CsHI2 (I4/mcm)

The starting structure is a calculated one, made by putting other elements into a structure from the Materials Project or the Crystallography Open Database and relaxing it with the learned potential PET-OMat.

Method
The geometry is from HSE06 (our DFT code, 420 eV cutoff) under symmetry constraints. Values from r2SCAN (our DFT code) follow a separate relaxation.

Computing times, on virtual CPUs of a shared AMD EPYC server
Method | k-points | One run
HSE06 (our DFT code) | 4×4×4 | 66 s on 2 CPUs
HSE06 (VASP) | 2×2×2 | not given
r2SCAN (our DFT code) | 4×4×4 | 35 s on 1 CPU
r2SCAN+SOC (our DFT code) | 4×4×4 | 33 s on 2 CPUs
OFR2 (VASP) | 4×4×4 | not given
RS-DDH (VASP) | 2×2×2 | not given
HSE06+BSE (VASP) | 4×4×4 | not given
One run is the wall time to compute the 8-atom cell from scratch, at fixed geometry with those k-points, plus any analysis of its bands, orbitals and charges, which differs between methods. One run of RS-DDH (VASP) leaves out the run for its permittivity. Semilocal runs correct the energies, forces and stresses of HSE06 (VASP) for a coarse k-mesh, and a single run's time leaves them out. The time of a method with +BSE in its name includes its semilocal bands and screening, but not the run whose gap it borrows.

Spin-orbit coupling is left out of the properties listed below, though the crystal holds I. The formation energy's elemental references include the I2 molecule.

Structure
The crystal is tetragonal (I4/mcm). Its primitive cell in JSON:
{"lattice_angstrom": [[-4.2139, 4.9677, -4.2139], [4.2139, 4.9677, 4.2139], [4.2139, -4.9677, -4.2139]], "species": ["H", "H", "I", "I", "I", "I", "Cs", "Cs"], "fractional": [[0.0, 0.5, 0.5], [0.5, 0.0, 0.5], [0.1601, 0.6601, 0.8203], [0.8399, 0.3399, 0.1797], [0.6601, 0.8399, 0.5], [0.3399, 0.1601, 0.5], [0.75, 0.75, 0.0], [0.25, 0.25, 0.0]]}

Properties
Method | Band gap (eV) | Formation energy (eV/atom) | Volume per atom (Å³) | Harmonic-mean electron mass (m_e)
HSE06 | 4.79 | −0.936 | 44.11 | 0.654
r2SCAN | 4.22 | −1.037 | 42.91 | 0.673

In HSE06 the valence edge is mainly I p; the conduction edge is mainly H s and I d. Local-orbital PBEsol in the program CP2K disagrees on the harmonic-mean electron mass, giving 0.299 m_e. LDA in the program VASP disagrees on the volume per atom, giving 37.54 Å³. Excitons were added by the Bethe-Salpeter equation (HSE06+BSE, in VASP), on PBEsol bands moved rigidly to the gap of HSE06. In tests, such excitons' binding energies lay up to 35% above those of published calculations. The ions are held still. In a polar crystal their screening weakens the real binding, at times severalfold if it is well under 1 eV. The equation's k-mesh and limited bands can put its refractive index 5% off, or 10% near the absorption edge. HSE06's gap is often 1 to 3 eV too narrow in a wide-gap crystal, and about 1 eV in a thin film, which puts the excitons too low by as much, and an index up to 15% too high. In HSE06+BSE, the lowest direct exciton's binding energy is 0.94 eV, the lowest bright exciton's energy is 3.94 eV and the mean refractive index at 589 nm is 2.07. The binding energy counts from the smallest direct gap, and that exciton is dark or weak.

Stability
At 0 K, PBEsol in our DFT code finds no imaginary vibration at the zone centre, though the machine-learned potential SevenNet-0 finds it unstable, with imaginary vibration at the zone centre (down to 799i cm⁻¹).